Relaxed structures: NiCuAl2

Biaxial strain was applied to NiCuAl2 in the (001) plane. Positive strain is tensile. Indices refer to the conventional cell of the ordered crystal (P2/m). The atoms and the rest of the lattice relaxed, so that the only stress is the imposed one.

NiCuAl2 (P2/m), -1% biaxial strain in the (001) plane, relaxed in PBEsol (VASP):
{"group": "P2/m", "cell": {"a": 4.246, "b": 2.683, "c": 4.708, "beta": 111.34}, "sites": [["Al", "1a", 0, 0, 0], ["Al", "1f", 0, 0.5, 0.5], ["Cu", "1g", 0.5, 0, 0.5], ["Ni", "1e", 0.5, 0.5, 0]]}

NiCuAl2 (P2/m), -0.5% biaxial strain in the (001) plane, relaxed in PBEsol (VASP):
{"group": "P2/m", "cell": {"a": 4.268, "b": 2.697, "c": 4.699, "beta": 111.54}, "sites": [["Al", "1a", 0, 0, 0], ["Al", "1f", 0, 0.5, 0.5], ["Cu", "1g", 0.5, 0, 0.5], ["Ni", "1e", 0.5, 0.5, 0]]}

NiCuAl2 (P2/m), +0.5% biaxial strain in the (001) plane, relaxed in PBEsol (VASP):
{"group": "P2/m", "cell": {"a": 4.311, "b": 2.724, "c": 4.681, "beta": 111.87}, "sites": [["Al", "1a", 0, 0, 0], ["Al", "1f", 0, 0.5, 0.5], ["Cu", "1g", 0.5, 0, 0.5], ["Ni", "1e", 0.5, 0.5, 0]]}

NiCuAl2 (P2/m), +1% biaxial strain in the (001) plane, relaxed in PBEsol (VASP):
{"group": "P2/m", "cell": {"a": 4.332, "b": 2.737, "c": 4.671, "beta": 112.03}, "sites": [["Al", "1a", 0, 0, 0], ["Al", "1f", 0, 0.5, 0.5], ["Cu", "1g", 0.5, 0, 0.5], ["Ni", "1e", 0.5, 0.5, 0]]}

NiCuAl2 (P2/m), +1% biaxial strain in the (001) plane, other dimensions held, relaxed in PBEsol (VASP):
{"group": "P2/m", "cell": {"a": 4.332, "b": 2.737, "c": 4.696, "beta": 111.9}, "sites": [["Al", "1a", 0, 0, 0], ["Al", "1f", 0, 0.5, 0.5], ["Cu", "1g", 0.5, 0, 0.5], ["Ni", "1e", 0.5, 0.5, 0]]}
